Crystal record: Hf2Pt3Ni3 (Pmmm)

The starting structure is a calculated one from the Alexandria database (agm003329416).

We optimised the atoms and lattice with plane-wave r2SCAN in VASP, keeping the symmetry. For comparison we relaxed it with the machine-learned potential MACE-MPA-0.

Computing times, on virtual CPUs of a shared Intel Xeon server
Method | k-points | One run
r2SCAN (VASP) | 11×11×5 | not given
r2SCAN (GPAW) | 11×11×5 | 9.6 min on 8 CPUs
MS0 (VASP) | 11×11×5 | not given
MACE-MPA-0 | n/a | under 1 s on 1 CPU
PBEsol+DMFT (w2dynamics) | 10×10×4 | not given
One run is the wall time to compute the 8-atom cell from scratch, at fixed geometry with those k-points, plus any analysis of its bands, orbitals and charges, which differs between methods. DMFT's k-points and times are for primitive cells, which can have fewer atoms, and one run covers its bands and all the iterations of its loop.

The properties listed below are for a state with no moment on Ni. The density of states is a broadened average over interpolated bands, and can be 20% or more from the value at the Fermi level itself.

The crystal is orthorhombic, Pmmm (No. 47), with a = 3.852 Å, b = 3.899 Å, c = 7.681 Å. Its sites are Ni 1b (1/2, 0, 0), 2t (1/2, 1/2, 0.245); Hf 2q (0, 0, 0.244); Pt 1d (1/2, 0, 1/2), 1e (0, 1/2, 0), 1g (0, 1/2, 1/2).

At 0 K, MACE-MPA-0 finds no imaginary vibration in a supercell of 32 atoms.

Property | Method and value
Formation energy (eV/atom) | r2SCAN gives −0.871, MACE-MPA-0 gives −0.844
Volume per atom (Å³) | r2SCAN gives 14.42, MACE-MPA-0 gives 14.74
Bulk modulus (GPa) | MACE-MPA-0 gives 219
Density of states at E_F (states/eV per atom) | r2SCAN gives 0.18

It has no band gap in r2SCAN. Dynamical mean-field theory (PBEsol+DMFT in w2dynamics; U = 8.5 eV and J = 0.93 eV on Ni d) describes the paramagnet at 600 K. Such results depend on U and J. The paramagnet is a Fermi liquid. It has a mass enhancement of 1.2 and no large unscreened d moment.